Relaxed structures: Gd2C3

The amount of Ba in Gd2C3 was varied, by putting it in place of one Gd atom in cells of 40 and 20 atoms. In each cell the atoms and the lattice relaxed.

Gd2C3 (I-43d), spin-polarized, relaxed in PBEsol:
{"group": "I-43d", "cell": {"a": 8.223}, "sites": [["C", "24d", 0, 0.25, 0.7936], ["Gd", "16c", 0.0509, 0.4491, 0.5509]]}

Gd2C3 (I-43d), spin-polarized, relaxed in r2SCAN:
{"group": "I-43d", "cell": {"a": 8.337}, "sites": [["C", "24d", 0, 0.25, 0.7952], ["Gd", "16c", 0.0506, 0.4494, 0.5506]]}

Gd2C3 (I-43d), spin-polarized, relaxed in HSE06:
{"group": "I-43d", "cell": {"a": 8.34}, "sites": [["C", "24d", 0, 0.25, 0.7959], ["Gd", "16c", 0.0508, 0.4492, 0.5508]]}

Gd2C3 (I-43d), spin-polarized, relaxed in HSEsol:
{"group": "I-43d", "cell": {"a": 8.266}, "sites": [["C", "24d", 0, 0.25, 0.7952], ["Gd", "16c", 0.0509, 0.4491, 0.5509]]}

Ba substituting for Gd in Gd2C3 (I-43d), 6.25% Ba, spin-polarized, relaxed in PBEsol:
{"group": "R3", "cell": {"a": 11.734, "c": 14.396}, "sites": [["Ba", "3a", 0, 0, 0.1991], ["C", "9b", 0.0968, 0.4006, 0.1927], ["C", "9b", 0.1057, 0.6908, 0.9395], ["C", "9b", 0.1111, 0.4288, 0.685], ["C", "9b", 0.1265, 0.6759, 0.4199], ["C", "9b", 0.1798, 0.0575, 0.5665], ["C", "9b", 0.1801, 0.1332, 0.3344], ["C", "9b", 0.1867, 0.1105, 0.8145], ["C", "9b", 0.1937, 0.0913, 0.0543], ["Gd", "3a", 0, 0, 0.4482], ["Gd", "3a", 0, 0, 0.6904], ["Gd", "3a", 0, 0, 0.9479], ["Gd", "9b", 0.0303, 0.4625, 0.0195], ["Gd", "9b", 0.0376, 0.4697, 0.5129], ["Gd", "9b", 0.0378, 0.5682, 0.2659], ["Gd", "9b", 0.0384, 0.5687, 0.7665]]}

Ba substituting for Gd in Gd2C3 (I-43d), 6.25% Ba, spin-polarized, relaxed in r2SCAN:
{"group": "R3", "cell": {"a": 11.896, "c": 14.612}, "sites": [["Ba", "3a", 0, 0, 0.2007], ["C", "9b", 0.0972, 0.4002, 0.1928], ["C", "9b", 0.1066, 0.6921, 0.9404], ["C", "9b", 0.1125, 0.4274, 0.6864], ["C", "9b", 0.1285, 0.6751, 0.4196], ["C", "9b", 0.1795, 0.054, 0.5662], ["C", "9b", 0.1808, 0.136, 0.3349], ["C", "9b", 0.1871, 0.1119, 0.8135], ["C", "9b", 0.1928, 0.0909, 0.0542], ["Gd", "3a", 0, 0, 0.4475], ["Gd", "3a", 0, 0, 0.6884], ["Gd", "3a", 0, 0, 0.9491], ["Gd", "9b", 0.0281, 0.4611, 0.0194], ["Gd", "9b", 0.0372, 0.5683, 0.2663], ["Gd", "9b", 0.0375, 0.4689, 0.5122], ["Gd", "9b", 0.0391, 0.5678, 0.7656]]}

Ba substituting for Gd in Gd2C3 (I-43d), 6.25% Ba, spin-polarized, relaxed in HSEsol:
{"group": "R3", "cell": {"a": 11.788, "c": 14.469}, "sites": [["Ba", "3a", 0, 0, 0.2001], ["C", "9b", 0.0974, 0.4005, 0.1928], ["C", "9b", 0.1064, 0.6919, 0.9402], ["C", "9b", 0.1117, 0.4262, 0.6863], ["C", "9b", 0.1276, 0.6754, 0.4201], ["C", "9b", 0.1797, 0.0555, 0.5659], ["C", "9b", 0.1813, 0.1348, 0.3341], ["C", "9b", 0.1866, 0.1118, 0.8138], ["C", "9b", 0.1928, 0.0901, 0.0547], ["Gd", "3a", 0, 0, 0.4481], ["Gd", "3a", 0, 0, 0.6889], ["Gd", "3a", 0, 0, 0.9486], ["Gd", "9b", 0.0289, 0.4615, 0.0193], ["Gd", "9b", 0.0369, 0.4684, 0.5126], ["Gd", "9b", 0.0377, 0.5684, 0.2658], ["Gd", "9b", 0.0399, 0.5681, 0.766]]}

Ba substituting for Gd in Gd2C3 (I-43d), 12.5% Ba, spin-polarized, relaxed in PBEsol:
{"group": "R3", "cell": {"a": 11.757, "c": 7.339}, "sites": [["Ba", "3a", 0, 0, 0.1128], ["C", "9b", 0.1037, 0.6908, 0.1228], ["C", "9b", 0.1071, 0.4112, 0.618], ["C", "9b", 0.1859, 0.0671, 0.8513], ["C", "9b", 0.1966, 0.1077, 0.3913], ["Gd", "3a", 0, 0, 0.6074], ["Gd", "9b", 0.0373, 0.5689, 0.4688], ["Gd", "9b", 0.0389, 0.4671, 0.9743]]}

Ba substituting for Gd in Gd2C3 (I-43d), 12.5% Ba, spin-polarized, relaxed in r2SCAN:
{"group": "R3", "cell": {"a": 11.936, "c": 7.467}, "sites": [["Ba", "3a", 0, 0, 0.6099], ["C", "9b", 0.1089, 0.6871, 0.6277], ["C", "9b", 0.112, 0.4126, 0.1188], ["C", "9b", 0.179, 0.0503, 0.3392], ["C", "9b", 0.198, 0.1076, 0.8919], ["Gd", "3a", 0, 0, 0.1121], ["Gd", "9b", 0.0365, 0.5708, 0.9735], ["Gd", "9b", 0.0373, 0.4655, 0.4748]]}

Ba substituting for Gd in Gd2C3 (I-43d), 12.5% Ba, spin-polarized, relaxed in HSE06:
{"group": "R3", "cell": {"a": 11.927, "c": 7.488}, "sites": [["Ba", "3a", 0, 0, 0.6098], ["C", "9b", 0.1091, 0.6884, 0.6264], ["C", "9b", 0.1128, 0.4121, 0.1173], ["C", "9b", 0.1782, 0.0492, 0.3392], ["C", "9b", 0.1983, 0.1077, 0.8919], ["Gd", "3a", 0, 0, 0.1131], ["Gd", "9b", 0.037, 0.5718, 0.975], ["Gd", "9b", 0.0372, 0.4654, 0.4759]]}

Ba substituting for Gd in Gd2C3 (I-43d), 12.5% Ba, spin-polarized, relaxed in HSEsol:
{"group": "R3", "cell": {"a": 11.831, "c": 7.38}, "sites": [["Ba", "3a", 0, 0, 0.6102], ["C", "9b", 0.1083, 0.6879, 0.6281], ["C", "9b", 0.1106, 0.4118, 0.1187], ["C", "9b", 0.1792, 0.0511, 0.3411], ["C", "9b", 0.1976, 0.1081, 0.8906], ["Gd", "3a", 0, 0, 0.1117], ["Gd", "9b", 0.0371, 0.5708, 0.9725], ["Gd", "9b", 0.0382, 0.4662, 0.475]]}
